Hexagonal CsNaTe from first principles

This crystal was modelled from CsNaS (P-6m2) by replacing S by Te.

HSE06: hybrid DFT (VASP), gave the structure
r2SCAN: meta-GGA DFT (VASP), relaxed for itself
PET-OMAD-S: machine-learned potential, relaxed for itself
SCAN: meta-GGA DFT (GPAW), relaxed for itself

Computing times, on virtual CPUs of a shared Intel Xeon server
Method | k-points | One run
HSE06 (VASP) | 7×7×6 | not given
r2SCAN (VASP) | 7×7×6 | not given
SCAN (GPAW) | 7×7×6 | 65 s on 2 CPUs
DD-PBE0 (VASP) | 4×4×3 | not given
PET-OMAD-S | n/a | under 1 s on 1 CPU
One run is the wall time to compute the 3-atom cell from scratch, at fixed geometry with those k-points, plus any analysis of its bands, orbitals and charges, which differs between methods. One run of DD-PBE0 (VASP) leaves out the run for its permittivity.

Spin-orbit coupling is left out of the properties listed below, though the crystal holds Te.

The crystal is hexagonal (P-6m2). Its primitive cell in extended XYZ format, in Å:
3
Lattice="5.2418 0 0 -2.6209 4.5396 0 0 0 5.4757" pbc="T T T"
Na 0 3.026 2.738
Te 2.621 1.513 2.738
Cs 0 0 0

Property | Method and value
Band gap (eV) | HSE06 gives 2.44, r2SCAN gives 2.14, SCAN gives 2.09
Formation energy (eV/atom) | HSE06 gives −1.066, r2SCAN gives −1.157, PET-OMAD-S gives −0.937, SCAN gives −1.105
Volume per atom (Å³) | HSE06 gives 43.43, r2SCAN gives 43.35, PET-OMAD-S gives 41.47, SCAN gives 42.93
Bulk modulus (GPa) | PET-OMAD-S gives 14
Harmonic-mean electron mass (m_e) | r2SCAN gives 0.274, SCAN gives 0.268
Harmonic-mean hole mass (m_e) | r2SCAN gives 0.78, SCAN gives 0.76
Shear modulus (GPa) | PET-OMAD-S gives 7
Debye temperature from elasticity (K) | PET-OMAD-S gives 129

In HSE06 the gap is direct; the valence edge is mainly Te p; the conduction edge is mainly Te s, Na s and Cs s.

At 0 K, PBEsol in the program Quantum ESPRESSO finds no imaginary vibration at the zone centre.